Relaxed structures: WMoO6

In WMoO6, every Mo atom was replaced by Cr, Se or Te. Each began in the structure of WMoO6, and the atoms and the lattice relaxed within its symmetry.

WCrO6 (P21), unstable to distortion according to a learned potential, relaxed in r2SCAN (VASP):
{"group": "P2_1", "cell": {"a": 3.969, "b": 7.526, "c": 6.974, "beta": 90.05}, "sites": [["Cr", "2a", 0.0894, 0.7045, 0.5091], ["O", "2a", 0.0075, 0.5122, 0.9533], ["O", "2a", 0.0119, 0.2992, 0.2645], ["O", "2a", 0.0148, 0.2061, 0.7383], ["O", "2a", 0.0339, 0.4988, 0.5582], ["O", "2a", 0.486, 0.7663, 0.0015], ["O", "2a", 0.4871, 0.7351, 0.5015], ["W", "2a", 0.0722, 0.2779, 0.9956]]}

WTeO6 (P21), unstable to distortion according to a learned potential, relaxed in r2SCAN (VASP):
{"group": "P2_1", "cell": {"a": 3.818, "b": 7.393, "c": 7.366, "beta": 90.01}, "sites": [["O", "2a", 0, 0.0031, 0.5699], ["O", "2a", 0.0039, 0.8113, 0.2485], ["O", "2a", 0.0043, 0.6949, 0.7482], ["O", "2a", 0.0057, 0.4987, 0.0503], ["O", "2a", 0.4847, 0.25, 0.0011], ["O", "2a", 0.4979, 0.2531, 0.5009], ["Te", "2a", 0.0016, 0.7538, 0.4984], ["W", "2a", 0.0552, 0.7351, 0.0015]]}

WSeO6 (P21), held on the lattice of WMoO6, relaxed in PBEsol (VASP):
{"group": "P2_1", "cell": {"a": 3.9, "b": 7.602, "c": 7.427, "beta": 90.02}, "sites": [["O", "2a", 0.0023, 0.9913, 0.9663], ["O", "2a", 0.0066, 0.805, 0.2646], ["O", "2a", 0.0128, 0.7021, 0.7463], ["O", "2a", 0.0361, 0.4948, 0.4301], ["O", "2a", 0.4927, 0.241, 0.9951], ["O", "2a", 0.4938, 0.2201, 0.4958], ["Se", "2a", 0.1072, 0.2985, 0.5163], ["W", "2a", 0.0467, 0.7472, 0.9807]]}

WSeO6 (P21), held on the lattice of WMoO6, relaxed in r2SCAN (VASP):
{"group": "P2_1", "cell": {"a": 3.93, "b": 7.579, "c": 7.349, "beta": 90.03}, "sites": [["O", "2a", 0.0041, 0.9861, 0.9618], ["O", "2a", 0.0083, 0.8074, 0.2688], ["O", "2a", 0.0184, 0.6948, 0.7437], ["O", "2a", 0.0346, 0.4964, 0.4242], ["O", "2a", 0.494, 0.2242, 0.4935], ["O", "2a", 0.4948, 0.2366, 0.9956], ["Se", "2a", 0.124, 0.3098, 0.5181], ["W", "2a", 0.055, 0.7448, 0.9762]]}
